Relaxed structures: MgSc

A uniaxial stress strained MgSc along [110]. Positive strain is tensile. The atoms and the rest of the lattice relaxed, so that the only stress is the imposed one.

MgSc (Pm-3m), relaxed in r2SCAN+rVV10 (our DFT code):
{"group": "Pm-3m", "cell": {"a": 3.59}, "sites": [["Mg", "1a", 0, 0, 0], ["Sc", "1b", 0.5, 0.5, 0.5]]}

MgSc (Pm-3m), -2% uniaxial strain along [110], relaxed in r2SCAN (our DFT code):
{"group": "Cmmm", "cell": {"a": 4.987, "b": 5.052, "c": 3.666}, "sites": [["Mg", "2a", 0, 0, 0], ["Sc", "2c", 0, 0.5, 0.5]]}

MgSc (Pm-3m), -2% uniaxial strain along [110], relaxed in PBEsol (our DFT code):
{"group": "Cmmm", "cell": {"a": 4.938, "b": 4.991, "c": 3.644}, "sites": [["Mg", "2a", 0, 0, 0], ["Sc", "2c", 0, 0.5, 0.5]]}

MgSc (Pm-3m), -2% uniaxial strain along [110], relaxed in r2SCAN+rVV10 (our DFT code):
{"group": "Cmmm", "cell": {"a": 4.975, "b": 5.039, "c": 3.658}, "sites": [["Mg", "2a", 0, 0, 0], ["Sc", "2c", 0, 0.5, 0.5]]}

MgSc (Pm-3m), -2% uniaxial strain along [110], relaxed in LDA (SIESTA):
{"group": "Cmmm", "cell": {"a": 4.859, "b": 4.901, "c": 3.606}, "sites": [["Mg", "2a", 0, 0, 0], ["Sc", "2c", 0, 0.5, 0.5]]}

MgSc (Pm-3m), -1% uniaxial strain along [110], relaxed in r2SCAN (our DFT code):
{"group": "Cmmm", "cell": {"a": 5.037, "b": 5.07, "c": 3.631}, "sites": [["Mg", "2a", 0, 0, 0], ["Sc", "2c", 0, 0.5, 0.5]]}

MgSc (Pm-3m), -1% uniaxial strain along [110], relaxed in PBEsol (our DFT code):
{"group": "Cmmm", "cell": {"a": 4.988, "b": 5.015, "c": 3.602}, "sites": [["Mg", "2a", 0, 0, 0], ["Sc", "2c", 0, 0.5, 0.5]]}

MgSc (Pm-3m), -1% uniaxial strain along [110], relaxed in r2SCAN+rVV10 (our DFT code):
{"group": "Cmmm", "cell": {"a": 5.026, "b": 5.058, "c": 3.622}, "sites": [["Mg", "2a", 0, 0, 0], ["Sc", "2c", 0, 0.5, 0.5]]}

MgSc (Pm-3m), -1% uniaxial strain along [110], relaxed in LDA (SIESTA):
{"group": "Cmmm", "cell": {"a": 4.909, "b": 4.932, "c": 3.553}, "sites": [["Mg", "2a", 0, 0, 0], ["Sc", "2c", 0, 0.5, 0.5]]}

MgSc (Pm-3m), +1% uniaxial strain along [110], relaxed in r2SCAN (our DFT code):
{"group": "Cmmm", "cell": {"a": 5.107, "b": 5.139, "c": 3.567}, "sites": [["Mg", "2a", 0, 0, 0], ["Sc", "2c", 0, 0.5, 0.5]]}

MgSc (Pm-3m), +1% uniaxial strain along [110], relaxed in PBEsol (our DFT code):
{"group": "Cmmm", "cell": {"a": 5.059, "b": 5.089, "c": 3.528}, "sites": [["Mg", "2a", 0, 0, 0], ["Sc", "2c", 0, 0.5, 0.5]]}

MgSc (Pm-3m), +1% uniaxial strain along [110], relaxed in r2SCAN+rVV10 (our DFT code):
{"group": "Cmmm", "cell": {"a": 5.094, "b": 5.127, "c": 3.56}, "sites": [["Mg", "2a", 0, 0, 0], ["Sc", "2c", 0, 0.5, 0.5]]}

MgSc (Pm-3m), +1% uniaxial strain along [110], relaxed in LDA (SIESTA):
{"group": "Cmmm", "cell": {"a": 4.981, "b": 5.008, "c": 3.473}, "sites": [["Mg", "2a", 0, 0, 0], ["Sc", "2c", 0, 0.5, 0.5]]}

MgSc (Pm-3m), +2% uniaxial strain along [110], relaxed in r2SCAN (our DFT code):
{"group": "Cmmm", "cell": {"a": 5.124, "b": 5.19, "c": 3.54}, "sites": [["Mg", "2a", 0, 0, 0], ["Sc", "2c", 0, 0.5, 0.5]]}

MgSc (Pm-3m), +2% uniaxial strain along [110], relaxed in PBEsol (our DFT code):
{"group": "Cmmm", "cell": {"a": 5.077, "b": 5.139, "c": 3.499}, "sites": [["Mg", "2a", 0, 0, 0], ["Sc", "2c", 0, 0.5, 0.5]]}

MgSc (Pm-3m), +2% uniaxial strain along [110], relaxed in r2SCAN+rVV10 (our DFT code):
{"group": "Cmmm", "cell": {"a": 5.11, "b": 5.178, "c": 3.534}, "sites": [["Mg", "2a", 0, 0, 0], ["Sc", "2c", 0, 0.5, 0.5]]}

MgSc (Pm-3m), +2% uniaxial strain along [110], relaxed in LDA (SIESTA):
{"group": "Cmmm", "cell": {"a": 5.001, "b": 5.057, "c": 3.44}, "sites": [["Mg", "2a", 0, 0, 0], ["Sc", "2c", 0, 0.5, 0.5]]}

MgSc (Pm-3m), +2% uniaxial strain along [110], other dimensions held, relaxed in r2SCAN (our DFT code):
{"group": "Cmmm", "cell": {"a": 5.088, "b": 5.19, "c": 3.598}, "sites": [["Mg", "2a", 0, 0, 0], ["Sc", "2c", 0, 0.5, 0.5]]}

MgSc (Pm-3m), +2% uniaxial strain along [110], other dimensions held, relaxed in PBEsol (our DFT code):
{"group": "Cmmm", "cell": {"a": 5.038, "b": 5.139, "c": 3.563}, "sites": [["Mg", "2a", 0, 0, 0], ["Sc", "2c", 0, 0.5, 0.5]]}

MgSc (Pm-3m), +2% uniaxial strain along [110], other dimensions held, relaxed in r2SCAN+rVV10 (our DFT code):
{"group": "Cmmm", "cell": {"a": 5.076, "b": 5.178, "c": 3.59}, "sites": [["Mg", "2a", 0, 0, 0], ["Sc", "2c", 0, 0.5, 0.5]]}

MgSc (Pm-3m), +2% uniaxial strain along [110], other dimensions held, relaxed in LDA (SIESTA):
{"group": "Cmmm", "cell": {"a": 4.958, "b": 5.057, "c": 3.506}, "sites": [["Mg", "2a", 0, 0, 0], ["Sc", "2c", 0, 0.5, 0.5]]}
